Relaxed structures: Zr4Al2CN

In Zr4Al2CN, one Zr atom in 16 (next to 3 N) was replaced by Ti, Hf or Ta. All runs used one cell of 32 atoms, in which the atoms and the lattice relaxed.

Ti substituting for Zr (next to 3 N) in Zr4Al2CN (P-3m1), 1 in 16, relaxed in PBEsol (VASP):
{"group": "P3m1", "cell": {"a": 6.501, "c": 14.303}, "sites": [["Al", "1a", 0, 0, 0.7528], ["Al", "1c", "2/3", "1/3", 0.2476], ["Al", "3d", 0.1543, 0.3086, 0.2444], ["Al", "3d", 0.5023, 0.0046, 0.7534], ["C", "1b", "1/3", "2/3", 0.4983], ["C", "3d", 0.3343, 0.1671, 0.4994], ["N", "1b", "1/3", "2/3", 0.0017], ["N", "3d", 0.3256, 0.1628, 0.0034], ["Ti", "1a", 0, 0, 0.0788], ["Zr", "1a", 0, 0, 0.4126], ["Zr", "1c", "2/3", "1/3", 0.5876], ["Zr", "1c", "2/3", "1/3", 0.917], ["Zr", "3d", 0, 0.5, 0.0879], ["Zr", "3d", 0.1664, 0.3328, 0.9152], ["Zr", "3d", 0.1671, 0.3341, 0.5882], ["Zr", "3d", 0.5001, 0.0002, 0.4094]]}

Hf substituting for Zr (next to 3 N) in Zr4Al2CN (P-3m1), 1 in 16, relaxed in PBEsol (VASP):
{"group": "P3m1", "cell": {"a": 6.519, "c": 14.349}, "sites": [["Al", "1a", 0, 0, 0.7524], ["Al", "1c", "2/3", "1/3", 0.2475], ["Al", "3d", 0.1632, 0.3265, 0.247], ["Al", "3d", 0.5017, 0.0034, 0.7526], ["C", "1b", "1/3", "2/3", 0.4996], ["C", "3d", 0.3335, 0.1668, 0.4998], ["Hf", "1a", 0, 0, 0.0847], ["N", "1b", "1/3", "2/3", 0.0002], ["N", "3d", 0.329, 0.1645, 0.0013], ["Zr", "1a", 0, 0, 0.412], ["Zr", "1c", "2/3", "1/3", 0.5879], ["Zr", "1c", "2/3", "1/3", 0.9153], ["Zr", "3d", 0.0005, 0.5002, 0.0866], ["Zr", "3d", 0.1668, 0.3335, 0.5884], ["Zr", "3d", 0.167, 0.3339, 0.9136], ["Zr", "3d", 0.5, 0.0001, 0.411]]}

Ta substituting for Zr (next to 3 N) in Zr4Al2CN (P-3m1), 1 in 16, relaxed in PBEsol (VASP):
{"group": "P3m1", "cell": {"a": 6.497, "c": 14.317}, "sites": [["Al", "1a", 0, 0, 0.7525], ["Al", "1c", "2/3", "1/3", 0.2482], ["Al", "3d", 0.1557, 0.3113, 0.2449], ["Al", "3d", 0.502, 0.004, 0.753], ["C", "1b", "1/3", "2/3", 0.4982], ["C", "3d", 0.3341, 0.1671, 0.4994], ["N", "1b", "1/3", "2/3", 0.0012], ["N", "3d", 0.3279, 0.164, 0.0024], ["Ta", "1a", 0, 0, 0.0829], ["Zr", "1a", 0, 0, 0.4125], ["Zr", "1c", "2/3", "1/3", 0.5875], ["Zr", "1c", "2/3", "1/3", 0.9167], ["Zr", "3d", 0.0009, 0.5004, 0.0889], ["Zr", "3d", 0.1667, 0.3335, 0.9141], ["Zr", "3d", 0.167, 0.334, 0.5882], ["Zr", "3d", 0.5, 0.0001, 0.4091]]}
